Relaxed structures: Sc2Si2O7

Films of Sc2Si2O7 with (110) faces were cut to different thicknesses. Each has the bulk's composition, and bare surfaces. The in-plane lattice was held at the bulk's, and all atoms relaxed.

The (110) surface of Sc2Si2O7 (C2/m), 5.1 Å film, relaxed in PBEsol:
11
Lattice="4.6955 0 0 -0.7103 5.2919 0 0 0 17.0248" pbc="T T F"
O 1.473 1.047 6.513
O 3.264 3.284 6.498
Sc -0.09 4.624 7.094
Si 2.274 2.243 7.272
O 1.175 3.306 7.992
O 3.058 1.516 8.512
O -0.465 5.017 9.033
Si 3.842 0.789 9.752
Sc 0.8 3.7 9.931
O -0.052 1.985 10.511
O 2.141 5.04 10.527

The (110) surface of Sc2Si2O7 (C2/m), 10.1 Å film, relaxed in PBEsol:
22
Lattice="4.6955 0 0 -0.7103 5.2919 0 0 0 22.0948" pbc="T T F"
O 3.192 3.344 6.427
O 1.528 1.016 6.672
Sc -0.08 4.565 7.107
Si 2.291 2.306 7.306
O 1.169 3.294 8.075
O 3.28 1.759 8.502
O 3.984 4.848 8.976
Si 3.791 0.749 9.655
Sc 0.689 3.602 10.091
O 2.515 0.083 10.425
O 0.025 1.688 10.627
O 2.106 2.86 11.468
O -0.384 4.464 11.67
Sc 1.442 0.946 12.004
Si 3.035 3.799 12.44
O 2.132 4.992 13.119
O 3.546 2.789 13.593
O 0.961 1.254 14.02
Si -0.16 2.242 14.789
Sc 1.5 5.275 14.988
O 0.603 3.531 15.423
O 3.634 1.204 15.667

The (110) surface of Sc2Si2O7 (C2/m), 15.2 Å film, relaxed in PBEsol:
33
Lattice="4.6955 0 0 -0.7103 5.2919 0 0 0 27.1649" pbc="T T F"
O 3.179 3.333 6.427
O 1.512 1.015 6.66
Sc -0.091 4.56 7.092
Si 2.273 2.3 7.306
O 1.153 3.294 8.072
O 3.242 1.753 8.517
O 3.979 4.86 8.954
Si 3.791 0.75 9.659
Sc 0.684 3.613 10.086
O 2.521 0.076 10.444
O 0.023 1.714 10.609
O 2.076 2.863 11.566
O -0.451 4.531 11.575
Sc 1.413 0.932 12.015
Si 3.016 3.885 12.436
O 2.079 5.011 13.172
O 3.768 3.032 13.582
O 0.762 1.053 13.992
Si -0.175 2.179 14.729
Sc 1.428 5.132 15.149
O 3.292 1.533 15.59
O 0.765 3.2 15.599
O 2.818 4.35 16.556
O 1.03 0.696 16.721
Sc 2.157 2.451 17.079
Si 4.456 0.022 17.506
O 3.557 1.204 18.211
O -0.401 4.31 18.648
O 1.688 2.77 19.093
Si 0.568 3.764 19.859
Sc 2.932 1.503 20.073
O 1.329 5.049 20.504
O -0.338 2.731 20.738
